Relaxed structures: Ni5Si

In Ni5Si, every Si atom was replaced by Ge or Sn. Each began in the structure of Ni5Si, and the atoms and the lattice relaxed within its symmetry.

Ni5Si (Cmmm), spin-polarized, relaxed in rev-vdW-DF2 (VASP):
{"group": "Cmmm", "cell": {"a": 3.53, "b": 10.276, "c": 3.506}, "sites": [["Ni", "2a", 0, 0, 0], ["Ni", "4i", 0, 0.3345, 0], ["Ni", "4j", 0, 0.1639, 0.5], ["Si", "2c", 0, 0.5, 0.5]]}

Ni5Si (Cmmm), spin-polarized, relaxed in MS-PBEl (VASP):
{"group": "Cmmm", "cell": {"a": 3.5, "b": 10.266, "c": 3.484}, "sites": [["Ni", "2a", 0, 0, 0], ["Ni", "4i", 0, 0.3345, 0], ["Ni", "4j", 0, 0.1635, 0.5], ["Si", "2c", 0, 0.5, 0.5]]}

Ni5Si (Cmmm), spin-polarized, relaxed in HSE06 (our DFT code) (doubtful):
{"group": "Cmmm", "cell": {"a": 3.602, "b": 10.218, "c": 3.516}, "sites": [["Ni", "2a", 0, 0, 0], ["Ni", "4i", 0, 0.3367, 0], ["Ni", "4j", 0, 0.1655, 0.5], ["Si", "2c", 0, 0.5, 0.5]]}

Ni5Si (Cmmm), spin-polarized, relaxed in LDA (SIESTA):
{"group": "Cmmm", "cell": {"a": 3.453, "b": 10.106, "c": 3.445}, "sites": [["Ni", "2a", 0, 0, 0], ["Ni", "4i", 0, 0.334, 0], ["Ni", "4j", 0, 0.1642, 0.5], ["Si", "2c", 0, 0.5, 0.5]]}

Ni5Sn (Cmmm), relaxed in rev-vdW-DF2 (VASP):
{"group": "Cmmm", "cell": {"a": 3.69, "b": 10.678, "c": 3.66}, "sites": [["Ni", "2a", 0, 0, 0], ["Ni", "4i", 0, 0.3255, 0], ["Ni", "4j", 0, 0.1731, 0.5], ["Sn", "2c", 0, 0.5, 0.5]]}

Ni5Sn (Cmmm), relaxed in MS-PBEl (VASP):
{"group": "Cmmm", "cell": {"a": 3.664, "b": 10.676, "c": 3.613}, "sites": [["Ni", "2a", 0, 0, 0], ["Ni", "4i", 0, 0.3255, 0], ["Ni", "4j", 0, 0.1728, 0.5], ["Sn", "2c", 0, 0.5, 0.5]]}

Ni5Sn (Cmmm), relaxed in HSE06 (our DFT code):
{"group": "Cmmm", "cell": {"a": 3.696, "b": 10.532, "c": 3.639}, "sites": [["Ni", "2a", 0, 0, 0], ["Ni", "4i", 0, 0.327, 0], ["Ni", "4j", 0, 0.1721, 0.5], ["Sn", "2c", 0, 0.5, 0.5]]}

Ni5Sn (Cmmm), relaxed in LDA (SIESTA):
{"group": "Cmmm", "cell": {"a": 3.62, "b": 10.482, "c": 3.587}, "sites": [["Ni", "2a", 0, 0, 0], ["Ni", "4i", 0, 0.325, 0], ["Ni", "4j", 0, 0.1734, 0.5], ["Sn", "2c", 0, 0.5, 0.5]]}

Ni5Ge (Cmmm), held on the lattice of Ni5Si, spin-polarized, relaxed in r2SCAN (our DFT code):
{"group": "Cmmm", "cell": {"a": 3.507, "b": 10.26, "c": 3.485}, "sites": [["Ge", "2c", 0, 0.5, 0.5], ["Ni", "2a", 0, 0, 0], ["Ni", "4i", 0, 0.3317, 0], ["Ni", "4j", 0, 0.1662, 0.5]]}

Ni5Ge (Cmmm), held on the lattice of Ni5Si, spin-polarized, relaxed in PBEsol (our DFT code):
{"group": "Cmmm", "cell": {"a": 3.494, "b": 10.22, "c": 3.478}, "sites": [["Ge", "2c", 0, 0.5, 0.5], ["Ni", "2a", 0, 0, 0], ["Ni", "4i", 0, 0.3318, 0], ["Ni", "4j", 0, 0.1669, 0.5]]}
